Relaxed structures: AlInO3

Biaxial strain was applied to AlInO3 in the (0001) plane. Positive strain is tensile. Indices refer to the conventional cell of the ordered crystal (R-3c). The atoms and the rest of the lattice relaxed, so that the only stress is the imposed one.

AlInO3 (R-3c), -1% biaxial strain in the (0001) plane, relaxed in PBE (VASP):
{"group": "R-3c", "cell": {"a": 5.178, "c": 13.098}, "sites": [["Al", "6b", 0, 0, 0], ["In", "6a", 0, 0, 0.25], ["O", "18e", 0, 0.4011, 0.75]]}

AlInO3 (R-3c), +1% biaxial strain in the (0001) plane, relaxed in PBE (VASP):
{"group": "R-3c", "cell": {"a": 5.283, "c": 12.944}, "sites": [["Al", "6b", 0, 0, 0], ["In", "6a", 0, 0, 0.25], ["O", "18e", 0, 0.3979, 0.75]]}

AlInO3 (R-3c), +2% biaxial strain in the (0001) plane, relaxed in PBE (VASP):
{"group": "R-3c", "cell": {"a": 5.335, "c": 12.873}, "sites": [["Al", "6b", 0, 0, 0], ["In", "6a", 0, 0, 0.25], ["O", "18e", 0, 0.3965, 0.25]]}

AlInO3 (R-3c), +2% biaxial strain in the (0001) plane, other dimensions held, relaxed in PBE (VASP):
{"group": "R-3c", "cell": {"a": 5.335, "c": 13.019}, "sites": [["Al", "6b", 0, 0, 0], ["In", "6a", 0, 0, 0.25], ["O", "18e", 0, 0.3964, 0.25]]}
